Relaxed structures: GaAlO3

In GaAlO3, every Ga atom was replaced by Y, In or Bi. Each began in the structure of GaAlO3, and the atoms and the lattice relaxed within its symmetry.

YAlO3 (R-3), relaxed in PBE (VASP):
{"group": "R-3", "cell": {"a": 5.249, "c": 14.492}, "sites": [["Al", "6c", 0, 0, 0.3444], ["O", "18f", 0.0151, 0.3926, 0.9249], ["Y", "6c", 0, 0, 0.1318]]}

BiAlO3 (R-3), relaxed in PBE (VASP):
{"group": "R-3", "cell": {"a": 5.045, "c": 21.802}, "sites": [["Al", "6c", 0, 0, 0.1666], ["Bi", "6c", 0, 0, 0.406], ["O", "18f", 0.0001, 0.6334, 0.4518]]}

InAlO3 (R-3), held on the lattice of GaAlO3, relaxed in PBE (VASP):
{"group": "R-3", "cell": {"a": 4.932, "c": 13.412}, "sites": [["Al", "6c", 0, 0, 0.3454], ["In", "6c", 0, 0, 0.133], ["O", "18f", 0.0153, 0.3886, 0.923]]}
